Relaxed structures: MgSiN2

In MgSiN2, one Mg atom in 8 was replaced by Be or Y. All runs used one cell of 32 atoms, in which the atoms and the lattice relaxed.

Be substituting for Mg in MgSiN2 (Pna21), 1 in 8, relaxed in HSE06:
32
Lattice="-5.2471 -0.0199 -4.9391 5.2384 0.01 -4.9299 -0.014 -6.3701 4.928" pbc="T T T"
Mg -0.436 -0.76 -7.524
N -0.165 -3.947 -5.563
N -0.622 -1.019 -5.402
N 2.048 -2.187 -5.305
Si 0.357 -2.4 -4.886
Si -2.296 -0.828 -4.88
Si 2.987 -0.77 -4.856
Be 0.564 -5.453 -4.844
N 0.222 -2.538 -3.161
N -2.339 -0.629 -3.159
N -4.987 -2.619 -3.137
N 2.851 -0.599 -3.131
N 0.585 -5.342 -3.034
N -2.076 -4.21 -2.824
N 3.199 -4.164 -2.828
Mg -3.062 -2.416 -2.468
Mg 2.164 -2.403 -2.46
Si -3.061 -5.592 -2.387
Si 2.237 -5.568 -2.444
Si -0.386 -3.979 -2.444
Mg -0.436 -0.751 -2.376
N 2.299 -5.764 -0.722
N -0.276 -3.798 -0.716
N -3.083 -5.779 -0.632
N 2.045 -2.234 -0.367
N -0.53 -0.904 -0.291
Mg 0.4 -5.617 -0.008
Mg -2.211 -3.986 -0.006
Mg 3.088 -4.019 0.004
Si 0.363 -2.385 0.078
N 0.548 -5.397 2.025
Si -0.355 -4.023 2.551

Y substituting for Mg in MgSiN2 (Pna21), 1 in 8, spin-polarized, relaxed in HSE06:
32
Lattice="-5.2909 -0.0028 -4.9919 5.3149 0.0078 -5.0173 -0.0186 -6.5463 5.0078" pbc="T T T"
Mg -0.432 -0.829 -7.415
N -0.351 -3.712 -5.761
N 2.039 -2.25 -5.389
N -0.542 -0.972 -5.281
Y 0.345 -5.788 -5.196
Si 3.002 -0.857 -4.951
Si 0.366 -2.416 -4.915
Si -2.251 -0.787 -4.906
N 0.275 -2.698 -3.201
N -2.411 -0.623 -3.182
N 2.931 -0.627 -3.216
N -2.058 -4.274 -2.874
N 3.209 -4.293 -2.917
N 0.582 -5.564 -2.783
Mg -0.464 -0.851 -2.583
Mg -3.113 -2.469 -2.484
Mg 2.203 -2.46 -2.498
Si -2.961 -5.718 -2.442
Si 2.297 -5.725 -2.418
Si -0.35 -4.126 -2.429
N -2.738 -5.89 -0.726
N 2.454 -5.913 -0.67
N -0.199 -3.927 -0.692
N -0.687 -1.201 -0.468
N 2.056 -2.182 -0.386
Mg 0.479 -5.727 0.022
Mg -2.149 -4.044 0.002
Mg 3.062 -4.019 0.017
Si 0.366 -2.483 0.051
N 0.24 -2.656 1.779
N 0.595 -5.509 2.211
Si -0.421 -4.072 2.556

Y substituting for Mg in MgSiN2 (Pna21), 1 in 8, spin-polarized, relaxed in PBEsol:
32
Lattice="-5.3003 -0.0006 -5.0082 5.3203 0.0071 -5.0294 -0.0148 -6.5715 5.0231" pbc="T T T"
Mg -0.432 -0.832 -7.439
N -0.353 -3.738 -5.774
N 2.048 -2.257 -5.408
N -0.54 -0.975 -5.305
Y 0.355 -5.796 -5.19
Si 3.009 -0.855 -4.963
Si 0.369 -2.426 -4.931
Si -2.253 -0.795 -4.922
N 0.274 -2.707 -3.21
N -2.417 -0.628 -3.192
N 2.933 -0.63 -3.221
N -2.067 -4.29 -2.881
N 3.209 -4.308 -2.928
N 0.581 -5.588 -2.806
Mg -0.461 -0.856 -2.588
Mg -3.114 -2.478 -2.49
Mg 2.208 -2.47 -2.505
Si -2.972 -5.74 -2.448
Si 2.301 -5.747 -2.425
Si -0.353 -4.142 -2.439
N -2.755 -5.914 -0.72
N 2.461 -5.93 -0.67
N -0.198 -3.941 -0.695
N -0.674 -1.186 -0.47
N 2.066 -2.197 -0.39
Mg 0.478 -5.748 0.032
Mg -2.154 -4.056 0
Mg 3.058 -4.034 0.022
Si 0.371 -2.488 0.05
N 0.242 -2.664 1.785
N 0.583 -5.538 2.23
Si -0.422 -4.086 2.559

Y substituting for Mg in MgSiN2 (Pna21), 1 in 8, spin-polarized, relaxed in r2SCAN:
32
Lattice="-5.3043 -0.01 -4.9932 5.3361 0.0016 -5.0267 -0.0232 -6.5382 5.0044" pbc="T T T"
Mg -0.422 -0.845 -7.422
N -0.346 -3.717 -5.753
N 2.048 -2.259 -5.4
N -0.544 -0.978 -5.286
Y 0.371 -5.791 -5.208
Si 3.018 -0.866 -4.964
Si 0.374 -2.417 -4.914
Si -2.254 -0.796 -4.917
N 0.282 -2.683 -3.195
N -2.432 -0.625 -3.193
N 2.961 -0.631 -3.228
N -2.046 -4.272 -2.901
N 3.215 -4.291 -2.925
N 0.578 -5.556 -2.798
Mg -0.481 -0.836 -2.58
Si -2.953 -5.717 -2.468
Mg -3.125 -2.479 -2.493
Mg 2.215 -2.455 -2.511
Si 2.299 -5.725 -2.429
Si -0.347 -4.114 -2.427
N -2.742 -5.89 -0.748
N 2.438 -5.921 -0.682
N -0.208 -3.93 -0.691
N -0.689 -1.204 -0.464
N 2.054 -2.181 -0.393
Mg 0.478 -5.729 0.018
Mg -2.156 -4.043 0.004
Mg 3.063 -4.021 -0.012
Si 0.362 -2.489 0.059
N 0.238 -2.669 1.788
N 0.617 -5.51 2.191
Si -0.43 -4.093 2.574

Y substituting for Mg in MgSiN2 (Pna21), 1 in 8, spin-polarized, relaxed in r2SCAN+rVV10:
32
Lattice="-5.2939 -0.0098 -4.9838 5.3259 0.0018 -5.0175 -0.0232 -6.5329 4.9954" pbc="T T T"
Mg -0.418 -0.845 -7.407
N -0.348 -3.714 -5.741
N 2.046 -2.259 -5.392
N -0.54 -0.975 -5.277
Y 0.365 -5.785 -5.196
Si 3.013 -0.865 -4.955
Si 0.374 -2.414 -4.905
Si -2.249 -0.795 -4.908
N 0.283 -2.68 -3.187
N -2.427 -0.626 -3.185
N 2.957 -0.632 -3.22
N -2.045 -4.268 -2.896
N 3.206 -4.286 -2.922
N 0.576 -5.554 -2.796
Mg -0.477 -0.834 -2.576
Si -2.949 -5.712 -2.462
Mg -3.116 -2.477 -2.488
Mg 2.213 -2.454 -2.506
Si 2.296 -5.72 -2.424
Si -0.347 -4.112 -2.423
N -2.739 -5.884 -0.743
N 2.434 -5.914 -0.678
N -0.206 -3.928 -0.688
N -0.685 -1.203 -0.467
N 2.053 -2.18 -0.394
Mg 0.476 -5.723 0.02
Mg -2.154 -4.039 0.002
Mg 3.054 -4.017 -0.011
Si 0.363 -2.487 0.058
N 0.238 -2.665 1.786
N 0.613 -5.507 2.186
Si -0.431 -4.089 2.568
